Crystal record: AuPdSn2 (P3m1)

This crystal was modelled from AuCuSn2 (P3m1; itself made from AuSn by substitution) by replacing Cu by Pd.

Structure relaxed by r2SCAN in the program VASP. Relaxed separately: PBEsol (GPAW) and the machine-learned potential PET-OMat-S.

Computing times, on virtual CPUs of a shared Intel Xeon server
Method | k-points | One run
r2SCAN (VASP) | 9×9×2 | not given
PBEsol (GPAW) | 9×9×2 | 2.5 min on 8 CPUs
SCAN (VASP) | 9×9×2 | not given
PET-OMat-S | n/a | under 1 s on 1 CPU
One run is the wall time to compute the 12-atom cell from scratch, at fixed geometry with those k-points, plus any analysis of its bands, orbitals and charges, which differs between methods.

The density of states is a broadened average over interpolated bands, and can be 20% or more from the value at the Fermi level itself.

The crystal is trigonal (P3m1). Its primitive cell in fractional coordinates:
a, b, c = 4.18, 4.18, 16.981 Å; α, β, γ = 90°, 90°, 120°
Pd 0 0 0.9985
Pd 0 0 0.3317
Pd 0 0 0.8364
Sn 0.6667 0.3333 0.2525
Sn 0.3333 0.6667 0.0758
Sn 0.6667 0.3333 0.5842
Sn 0.3333 0.6667 0.4089
Sn 0.6667 0.3333 0.9181
Sn 0.3333 0.6667 0.7606
Au 0 0 0.1646
Au 0 0 0.4977
Au 0 0 0.6711

Formation energy (eV/atom): r2SCAN gives −0.325, PBEsol gives −0.396, PET-OMat-S gives −0.349
Volume per atom (Å³): r2SCAN gives 21.42, PBEsol gives 20.96, PET-OMat-S gives 22.18
Bulk modulus (GPa): PET-OMat-S gives 79
Density of states within 0.4 eV of E_F (states/eV per atom): r2SCAN gives 0.36, PBEsol gives 0.38

It has no band gap in r2SCAN.

A sample of this composition has been made, with a cell that fits P63/mmc (Lange et al., 2006).

At 0 K, PET-OMat-S finds no imaginary vibration in a supercell of 48 atoms.